Computed properties of Ta5TiWCo5 (Cm)

Ta5TiWCo5 was built from Ti6WCo5 (Immm) by replacing 83.3% of the Ti by Ta in an ordered pattern.

VASP relaxed the cell in PBEsol, with PBE PAW potentials (Ti_sv, Co, Ta_pv, W_sv), a 450 eV cutoff, Gaussian smearing of 0.1 eV. A copy was also relaxed with the machine-learned potential MACE-MPA-0.

Computing times, on virtual CPUs of a shared Intel Xeon server
Method | k-points | One run
PBEsol (VASP) | 7×7×7 | 3.5 min on 16 CPUs
MACE-MPA-0 | n/a | under 1 s on 1 CPU
One run is the wall time to compute the 12-atom cell from scratch, at fixed geometry with those k-points, plus any analysis of its bands, orbitals and charges, which differs between methods.

Bulk Ta5TiWCo5 was computed with parallel spins. At its relaxed geometry under PBEsol, one antiparallel start ends about 20 meV per magnetic atom lower, so the moment, gap and stability given are not the ground state's.

The crystal is monoclinic (Cm). Its primitive cell in POSCAR format:
Ta5TiWCo5
1.0
-4.3299 0 0
0 6.1171 -0.0043
2.1649 -3.0539 -6.4634
Ta Ti Co W
5 1 5 1
Direct
0.9978 0.2534 0.9956
0.0017 0.7454 0.0035
0.6699 0.9179 0.3397
0.3302 0.083 0.6604
0.6684 0.4214 0.3368
0.3325 0.5797 0.665
0.4982 0.4994 0.9964
0.8323 0.8226 0.6646
0.1688 0.1773 0.3377
0.1684 0.6607 0.3369
0.8325 0.3408 0.665
0.4993 0.9984 0.9985

Property | Method and value
Formation energy (eV/atom) | PBEsol gives −0.130, MACE-MPA-0 gives −0.154
Spin moment per atom (μB) | PBEsol gives 0.53
Volume per atom (Å³) | PBEsol gives 14.27, MACE-MPA-0 gives 14.56
Bulk modulus (GPa) | MACE-MPA-0 gives 217

It has no band gap in PBEsol, and the states at the Fermi level are mainly Co d and Ta d. The force field EAM disagrees on the bulk modulus, giving 155 GPa.

At 0 K, MACE-MPA-0 finds no imaginary vibration in a supercell of 48 atoms.